Crystal record: Ti4S6TeSe (P1)

Ti4S6TeSe was derived from Mo2S3Te (Cm; itself made from MoS2 by substitution) by replacing 50% of the Te by Se in an ordered pattern, then replacing Mo by Ti.

The geometry is from r2SCAN+D3(BJ) (VASP, 500 eV cutoff). Single-point runs followed with the hybrid HSE06+D3(BJ) (VASP). Values from rev-vdW-DF2 (VASP) follow a separate relaxation.

Computing times, on virtual CPUs of a shared Intel Xeon server
Method | k-points | One run
r2SCAN+D3(BJ) (VASP) | 6×6×5 | not given
r2SCAN+D3(BJ) (GPAW) | 6×6×5 | 16 min on 8 CPUs
rev-vdW-DF2 (VASP) | 6×6×5 | not given
TM (VASP) | 6×6×5 | not given
HSE06+D3(BJ) (VASP) | 3×3×3 | not given
One run is the wall time to compute the 12-atom cell from scratch, at fixed geometry with those k-points, plus any analysis of its bands, orbitals and charges, which differs between methods.

Spin-orbit coupling is left out of the properties listed below, though the crystal holds Te. The formation energy's elemental references include the S8 molecule.

Property | r2SCAN+D3(BJ) | HSE06+D3(BJ) | rev-vdW-DF2
Band gap (eV) | 0.31 | 0.77 | 0.03
Formation energy (eV/atom) | −1.297 | n/a | −1.205
Volume per atom (Å³) | 20.63 | n/a | 20.38
Harmonic-mean hole mass (m_e) | 0.63 | n/a | n/a

In r2SCAN+D3(BJ) the gap is nearly direct; the valence edge is mainly S p and Ti d; the conduction edge is mainly Ti d.

The crystal is triclinic (P1). Its primitive cell in POSCAR format:
Ti4S6TeSe
1.0
-0.7944 -3.391 5.8221
0.8084 -3.3921 -5.8209
6.2736 1.6813 -0.0648
S Ti Se Te
6 4 1 1
Direct
0.0925 0.7938 0.7698
0.5924 0.2938 0.769
0.2491 0.8769 0.2513
0.7462 0.3754 0.2494
0.241 0.3728 0.2297
0.7429 0.8741 0.2393
0.0055 0.9961 0.0174
0.5117 0.503 0.0156
0.0012 0.5072 0.0162
0.4993 0.0023 0.0035
0.5831 0.7895 0.7416
0.0712 0.2832 0.7051